Relaxed structures: CoPdAu2In

In CoPdAu2In, every Au atom was replaced by Ni, Cu or Ag. Each began in the structure of CoPdAu2In, and the atoms and the lattice relaxed within its symmetry.

CoPdAu2In (P3m1), spin-polarized, not the ground state, relaxed in PBEsol (our DFT code):
{"group": "P3m1", "cell": {"a": 4.254, "c": 5.601}, "sites": [["Au", "1a", 0, 0, 0.9348], ["Au", "1c", "2/3", "1/3", 0.1708], ["Co", "1b", "1/3", "2/3", 0.7963], ["In", "1a", 0, 0, 0.433], ["Pd", "1c", "2/3", "1/3", 0.6651]]}

CoPdAu2In (P3m1), spin-polarized, not the ground state, relaxed in mBEEF (VASP):
{"group": "P3m1", "cell": {"a": 4.3, "c": 5.597}, "sites": [["Au", "1a", 0, 0, 0.9338], ["Au", "1c", "2/3", "1/3", 0.1678], ["Co", "1b", "1/3", "2/3", 0.8091], ["In", "1a", 0, 0, 0.4299], ["Pd", "1c", "2/3", "1/3", 0.6595]]}

CoPdNi2In (P3m1), spin-polarized, relaxed in PBEsol (our DFT code):
{"group": "P3m1", "cell": {"a": 3.948, "c": 5.281}, "sites": [["Co", "1b", "1/3", "2/3", 0.964], ["In", "1a", 0, 0, 0.3767], ["Ni", "1a", 0, 0, 0.8884], ["Ni", "1c", "2/3", "1/3", 0.1206], ["Pd", "1c", "2/3", "1/3", 0.6503]]}

CoPdNi2In (P3m1), spin-polarized, relaxed in mBEEF (VASP):
{"group": "P3m1", "cell": {"a": 3.992, "c": 5.266}, "sites": [["Co", "1b", "1/3", "2/3", 0.9712], ["In", "1a", 0, 0, 0.3764], ["Ni", "1a", 0, 0, 0.8867], ["Ni", "1c", "2/3", "1/3", 0.1193], ["Pd", "1c", "2/3", "1/3", 0.6463]]}

CoPdCu2In (P3m1), spin-polarized, not the ground state, relaxed in PBEsol (our DFT code):
{"group": "P3m1", "cell": {"a": 4.009, "c": 5.267}, "sites": [["Co", "1b", "1/3", "2/3", 0.9746], ["Cu", "1a", 0, 0, 0.8737], ["Cu", "1c", "2/3", "1/3", 0.1303], ["In", "1a", 0, 0, 0.3726], ["Pd", "1c", "2/3", "1/3", 0.6487]]}

CoPdCu2In (P3m1), spin-polarized, not the ground state, relaxed in mBEEF (VASP):
{"group": "P3m1", "cell": {"a": 4.078, "c": 5.295}, "sites": [["Co", "1b", "1/3", "2/3", 0.9761], ["Cu", "1a", 0, 0, 0.8757], ["Cu", "1c", "2/3", "1/3", 0.1267], ["In", "1a", 0, 0, 0.378], ["Pd", "1c", "2/3", "1/3", 0.6436]]}

CoPdAg2In (P3m1), spin-polarized, relaxed in PBEsol (our DFT code):
{"group": "P3m1", "cell": {"a": 4.236, "c": 5.63}, "sites": [["Ag", "1a", 0, 0, 0.9467], ["Ag", "1c", "2/3", "1/3", 0.1713], ["Co", "1b", "1/3", "2/3", 0.7675], ["In", "1a", 0, 0, 0.4439], ["Pd", "1c", "2/3", "1/3", 0.6705]]}

CoPdAg2In (P3m1), spin-polarized, relaxed in mBEEF (VASP):
{"group": "P3m1", "cell": {"a": 4.297, "c": 5.706}, "sites": [["Ag", "1a", 0, 0, 0.9438], ["Ag", "1c", "2/3", "1/3", 0.1672], ["Co", "1b", "1/3", "2/3", 0.7859], ["In", "1a", 0, 0, 0.4417], ["Pd", "1c", "2/3", "1/3", 0.6614]]}

CoPdAg2In (P3m1), spin-polarized, relaxed in HSE06 (our DFT code):
{"group": "P3m1", "cell": {"a": 4.326, "c": 5.766}, "sites": [["Ag", "1a", 0, 0, 0.9439], ["Ag", "1c", "2/3", "1/3", 0.1646], ["Co", "1b", "1/3", "2/3", 0.79], ["In", "1a", 0, 0, 0.4427], ["Pd", "1c", "2/3", "1/3", 0.6587]]}

CoPdCu2In (P3m1), held on the lattice of CoPdAu2In, spin-polarized, relaxed in r2SCAN (our DFT code):
{"group": "P3m1", "cell": {"a": 4.31, "c": 5.663}, "sites": [["Co", "1b", "1/3", "2/3", 0.8338], ["Cu", "1a", 0, 0, 0.9369], ["Cu", "1c", "2/3", "1/3", 0.1341], ["In", "1a", 0, 0, 0.4235], ["Pd", "1c", "2/3", "1/3", 0.6717]]}

CoPdCu2In (P3m1), held on the lattice of CoPdAu2In, spin-polarized, relaxed in PBEsol (our DFT code):
{"group": "P3m1", "cell": {"a": 4.254, "c": 5.601}, "sites": [["Co", "1b", "1/3", "2/3", 0.8328], ["Cu", "1a", 0, 0, 0.9342], ["Cu", "1c", "2/3", "1/3", 0.1352], ["In", "1a", 0, 0, 0.4233], ["Pd", "1c", "2/3", "1/3", 0.6745]]}

CoPdCu2In (P3m1), held on the lattice of CoPdAu2In, spin-polarized, relaxed in mBEEF (VASP):
{"group": "P3m1", "cell": {"a": 4.3, "c": 5.597}, "sites": [["Co", "1b", "1/3", "2/3", 0.8315], ["Cu", "1a", 0, 0, 0.9407], ["Cu", "1c", "2/3", "1/3", 0.1318], ["In", "1a", 0, 0, 0.4275], ["Pd", "1c", "2/3", "1/3", 0.6685]]}
